Relaxed structures: TiAl4

The outermost plane of Al on both faces of a (100) film of TiAl4 was replaced by Ga, Ru or Ag. The film has 15 atoms in its cell. They relaxed, at the in-plane lattice that an earlier step gave it.

A (100) film of TiAl4, about 11 Å thick ({210} on the underlying cubic axes), relaxed in PBE (GPAW):
15
Lattice="6.8416 0 0 0 3.2788 0 0 0 23.1374" pbc="T T F"
Al 6.022 0 6.549
Al 1.409 1.639 7.067
Ti 3.548 0 7.974
Al 5.639 1.639 8.711
Al 0.92 0 9.369
Al 2.887 1.639 10.107
Al 5.051 0 10.8
Ti 0.286 1.639 11.569
Al 2.363 0 12.338
Al 4.527 1.639 13.031
Al 6.495 0 13.768
Al 1.775 1.639 14.427
Ti 3.866 0 15.163
Al 6.005 1.639 16.071
Al 1.392 0 16.588

A (100) film of TiAl4, about 11 Å thick ({210} on the underlying cubic axes), with Ga for the outermost Al, relaxed in PBE (GPAW):
15
Lattice="6.8416 0 0 0 3.2788 0 0 0 23.0389" pbc="T T F"
Ga 5.966 0 6.434
Al 1.39 1.639 7.064
Ti 3.545 0 7.946
Al 5.662 1.639 8.636
Al 0.933 0 9.343
Al 2.896 1.639 10.08
Al 5.062 0 10.719
Ti 0.286 1.639 11.519
Al 2.352 0 12.32
Al 4.519 1.639 12.959
Al 6.481 0 13.696
Al 1.753 1.639 14.403
Ti 3.869 0 15.093
Al 6.025 1.639 15.975
Ga 1.448 0 16.605

A (100) film of TiAl4, about 11 Å thick ({210} on the underlying cubic axes), with Ru for the outermost Al, relaxed in PBE (GPAW):
15
Lattice="6.8416 0 0 0 3.2788 0 0 0 23.0389" pbc="T T F"
Al 1.438 1.639 6.974
Ru 6.285 0 7.161
Ti 3.721 0 7.575
Al 5.603 1.639 8.905
Al 0.846 0 9.3
Al 2.931 1.639 9.703
Al 4.97 0 11.079
Ti 0.286 1.639 11.519
Al 2.445 0 11.96
Al 4.483 1.639 13.336
Al 6.569 0 13.739
Al 1.811 1.639 14.134
Ti 3.694 0 15.464
Ru 1.13 0 15.878
Al 5.976 1.639 16.065

A (100) film of TiAl4, about 11 Å thick ({210} on the underlying cubic axes), with Ag for the outermost Al, relaxed in PBE (GPAW):
15
Lattice="6.8416 0 0 0 3.2788 0 0 0 23.0389" pbc="T T F"
Ag 6.32 0 6.839
Al 1.572 1.639 6.823
Ti 3.524 0 7.831
Al 5.554 1.639 8.813
Al 0.919 0 9.317
Al 2.901 1.639 9.918
Al 5.003 0 10.913
Ti 0.286 1.639 11.519
Al 2.411 0 12.126
Al 4.513 1.639 13.121
Al 6.495 0 13.722
Al 1.861 1.639 14.225
Ti 3.89 0 15.208
Ag 1.094 0 16.2
Al 5.842 1.639 16.216
